Relaxed structures: SrScAs

Films of SrScAs with (100) faces were cut to different thicknesses. Each has the bulk's composition, and bare surfaces. Indices refer to the conventional cell of the ordered crystal (I4/mmm). The in-plane lattice was held at the bulk's, and all atoms relaxed.

The (100) surface of SrScAs (I4/mmm), 4.4 Å film, relaxed in r2SCAN:
12
Lattice="4.4257 0 0 0 16.0496 0 0 0 15.1842" pbc="T T F"
Sc 0 8.025 5.963
Sr 2.213 4.874 6.122
Sr 2.213 11.175 6.122
Sc 0 0 7.037
As 2.213 1.864 7.294
As 2.213 14.186 7.294
As 0 6.161 7.89
As 0 9.889 7.89
Sc 2.213 8.025 8.147
Sr 0 3.151 9.062
Sr 0 12.899 9.062
Sc 2.213 0 9.221

The (100) surface of SrScAs (I4/mmm), 4.4 Å film, relaxed in PBEsol:
12
Lattice="4.3683 0 0 0 15.9247 0 0 0 15.1842" pbc="T T F"
Sc 0 7.962 5.97
Sr 2.184 4.824 6.161
Sr 2.184 11.101 6.161
Sc 0 0 7.053
As 2.184 1.839 7.301
As 2.184 14.085 7.301
As 0 6.123 7.883
As 0 9.802 7.883
Sc 2.184 7.962 8.131
Sr 0 3.138 9.024
Sr 0 12.786 9.024
Sc 2.184 0 9.214

The (100) surface of SrScAs (I4/mmm), 6.6 Å film, relaxed in r2SCAN:
18
Lattice="4.4257 0 0 0 16.0496 0 0 0 17.3685" pbc="T T F"
Sc 0 0 6.285
Sr 2.213 5.11 6.261
Sr 2.213 10.94 6.261
As 2.213 1.82 6.605
Sc 0 8.025 6.606
As 2.213 14.229 6.605
Sc 2.213 0 8.684
Sr 0 2.795 8.684
As 0 6.102 8.684
Sc 2.213 8.025 8.684
As 0 9.947 8.684
Sr 0 13.255 8.684
As 2.213 1.82 10.764
Sc 0 8.025 10.763
As 2.213 14.229 10.764
Sc 0 0 11.084
Sr 2.213 5.11 11.107
Sr 2.213 10.94 11.107

The (100) surface of SrScAs (I4/mmm), 6.6 Å film, relaxed in PBEsol:
18
Lattice="4.3683 0 0 0 15.9247 0 0 0 17.3685" pbc="T T F"
Sc 0 0 6.304
Sr 2.184 5.068 6.339
Sr 2.184 10.857 6.339
As 2.184 1.802 6.618
As 2.184 14.122 6.618
Sc 0 7.962 6.654
Sc 2.184 0 8.684
Sr 0 2.768 8.684
As 0 6.046 8.684
Sc 2.184 7.962 8.684
As 0 9.878 8.684
Sr 0 13.157 8.684
Sc 0 7.962 10.714
As 2.184 1.802 10.751
As 2.184 14.122 10.751
Sr 2.184 5.068 11.03
Sr 2.184 10.857 11.03
Sc 0 0 11.065

The (100) surface of SrScAs (I4/mmm), 8.7 Å film, relaxed in r2SCAN:
24
Lattice="4.4257 0 0 0 16.0496 0 0 0 19.5527" pbc="T T F"
Sr 2.213 5.036 6.114
Sr 2.213 11.014 6.114
Sc 0 8.025 6.39
Sc 0 0 6.533
As 2.213 1.824 6.788
As 2.213 14.225 6.788
As 0 6.128 8.476
Sc 2.213 8.025 8.464
As 0 9.922 8.476
Sr 0 2.805 8.741
Sr 0 13.245 8.741
Sc 2.213 0 8.898
Sc 0 8.025 10.655
Sr 2.213 5.22 10.812
Sr 2.213 10.83 10.812
Sc 0 0 11.089
As 2.213 1.897 11.077
As 2.213 14.153 11.077
As 0 6.2 12.765
As 0 9.849 12.765
Sc 2.213 8.025 13.02
Sc 2.213 0 13.162
Sr 0 2.989 13.439
Sr 0 13.061 13.439

The (100) surface of SrScAs (I4/mmm), 8.7 Å film, relaxed in PBEsol:
24
Lattice="4.3683 0 0 0 15.9247 0 0 0 19.5527" pbc="T T F"
Sr 2.184 4.974 6.21
Sr 2.184 10.95 6.21
Sc 0 7.962 6.407
Sc 0 0 6.602
As 2.184 1.801 6.85
As 2.184 14.124 6.85
As 0 6.076 8.449
Sc 2.184 7.962 8.44
As 0 9.849 8.449
Sr 0 2.778 8.794
Sr 0 13.147 8.794
Sc 2.184 0 8.962
Sc 0 7.962 10.591
Sr 2.184 5.185 10.759
Sr 2.184 10.74 10.759
Sc 0 0 11.113
As 2.184 1.887 11.103
As 2.184 14.038 11.103
As 0 6.162 12.703
As 0 9.763 12.703
Sc 2.184 7.962 12.951
Sc 2.184 0 13.146
Sr 0 2.988 13.343
Sr 0 12.937 13.343
